Magnetic moments of Eu12Pd6Ge (Im-3)

The starting structure is that of Nd12Co6Sn (Im-3), with Nd replaced by Eu, Sn replaced by Ge, and Co replaced by Pd.

Method
VASP relaxed the atoms and the lattice in PBE+U, with PBE PAW potentials (Ge_d, Pd, Eu), a 520 eV cutoff, Gaussian smearing of 0.1 eV, U = 6 eV on Eu f and 4×4×4 k-points along the computed cell's own vectors. The spins are collinear and spin–orbit coupling is left out, so no moment has an orbital part. An atom's moment is the part within a sphere round it, so the atoms' moments needn't add up to the cell's. In a test, a search of spin orders like the one below ended with antiparallel spins for three in four known antiferromagnets, and with parallel ones for seven in eight ferromagnets.

Computing times, on virtual CPUs of a shared Intel Xeon server
Method | k-points | Work | Runs | Total CPU time
PBE+U (VASP) | 4×4×4 | 1 cell of 19 atoms, relaxed | 5 | 110 h
A total includes any relaxation, mostly from another method's geometry, and further runs for band edges, spin states, other properties or references, whose cells and meshes can differ.

The PBE+U formation energy is against the pure elements, each relaxed by the same method, and has no fitted corrections. In a test on known compounds, such values lay typically 0.05 eV per atom from measured enthalpies, and over 0.18 in one case of ten. It doesn't show whether the crystal is stable against other compounds.

Results
Net spin moment of the 19-atom cell: PBE+U gives 88.21 μB
Formation energy: PBE+U gives −0.468 eV/atom
Volume: PBE+U gives 31.84 Å³ per atom

In PBE+U the state given has parallel spins, and no gap or one of under 0.1 eV. Its spins started with sizes of 7 μB on Eu. The crystal was first relaxed from a start with parallel spins, and two other patterns of signs were then tried at that geometry. The first state is the one given. The nearest other had antiparallel spins that don't cancel, with a net moment of 73.83 μB for this cell, and lay 6 meV per atom of Eu above it. So small a difference leaves the true order open. The relaxation kept the symmetry of the atoms and their starting spins. Any distortions of under 0.02 Å were then averaged out.

Structure
The crystal is cubic (Im-3). Its 19-atom cell in fractional coordinates:
a, b, c = 9.228, 9.228, 9.228 Å; α, β, γ = 109.47°, 109.47°, 109.47°
Ge 0 0 0
Pd 0.1266 0.5 0.6266
Pd 0.5 0.3734 0.8734
Pd 0.3734 0.8734 0.5
Pd 0.5 0.6266 0.1266
Pd 0.6266 0.1266 0.5
Pd 0.8734 0.5 0.3734
Eu 0.1805 0.8801 0.6996
Eu 0.5191 0.6996 0.8195
Eu 0.3004 0.1805 0.4809
Eu 0.1199 0.3004 0.8195
Eu 0.6996 0.8195 0.5191
Eu 0.4809 0.3004 0.1805
Eu 0.3004 0.8195 0.1199
Eu 0.6996 0.1805 0.8801
Eu 0.8801 0.6996 0.1805
Eu 0.8195 0.5191 0.6996
Eu 0.1805 0.4809 0.3004
Eu 0.8195 0.1199 0.3004

Spin moments in μB, in the same order of atoms:
PBE+U: −0.01 −0.03 −0.03 −0.03 −0.03 −0.03 −0.03 6.80 6.80 6.80 6.80 6.80 6.80 6.80 6.80 6.80 6.80 6.80 6.80